Computed properties of TiVRu2N2 (Imm2)

This crystal was derived from TiVMo2N2 (Imm2; itself made from Ti2N by substitution) by replacing Mo by Ru.

Method
r2SCAN: meta-GGA DFT, gave the structure
HSE06: hybrid DFT, relaxed for itself

Computing times, on virtual CPUs of a shared AMD EPYC server
Method | k-points | One run
r2SCAN | 11×11×11 | 1.8 min on 1 CPU
r2SCAN+SOC | 11×11×11 | 2.3 min on 2 CPUs
HSE06 | 9×9×9 | 86 s on 6 CPUs
One run is the wall time to compute the 6-atom cell from scratch, at fixed geometry with those k-points, plus any analysis of its bands, orbitals and charges, which differs between methods.

The plasma energy is the unscreened one, from the bands' slopes on the Fermi surface, which was sampled on a fine grid of its own, and not on the k-mesh. It is not the plasmon's energy, which is shifted by transitions between bands. Among metals that have been measured, Drude fits to optical data mostly come within 10% of such values for simple and noble metals. They are up to about 40% lower for transition metals and their compounds, and lower still for strongly correlated ones. The mean over directions is a root mean square. The product ρλ of resistivity and mean free path follows from the Fermi surface alone, which was sampled on a fine grid of its own, and not on the k-mesh. It assumes one mean free path λ for all electrons, and gives neither ρ nor λ by itself. The smaller it is, the less resistivity a thin film's or wire's surfaces add. As a guide to real films it is rough: among metals that have been measured, fits to resistivity against thickness match it for some, and are larger for most, at times tenfold. The mean over directions is a harmonic one. HSE06 tends to make a metal's bands too wide and its moments too large, so a GGA is often nearer to measurement.

Structure
The crystal is orthorhombic (Imm2). Its primitive cell in extended XYZ format, in Å:
6
Lattice="-2.0539 1.9998 4.0984 2.0539 -1.9998 4.0984 2.0539 1.9998 -4.0984" pbc="T T T"
N 2.054 0 2.041
N 0 0 0.099
Ti 0 2 4.047
V 2.054 0 3.969
Ru 0 0 2.223
Ru 0 0 6.063

Properties
Formation energy (eV/atom): r2SCAN gives −0.601, HSE06 gives −0.593
Volume per atom (Å³): r2SCAN gives 11.22, HSE06 gives 11.01
Drude plasma energy (mean over directions), in eV: r2SCAN gives 3.80
Resistivity times mean free path, ρλ (mean over directions), in 10⁻¹⁶ Ω m²: r2SCAN gives 11.6

It has no band gap in r2SCAN, and the states at the Fermi level are mainly Ru d and V d. It has none in HSE06 either. PBEsol+DMFT in the program w2dynamics has no result, as it moved more charge than its fixed density allows.

Stability
At 0 K, PBEsol in a DFT program finds it unstable against strain.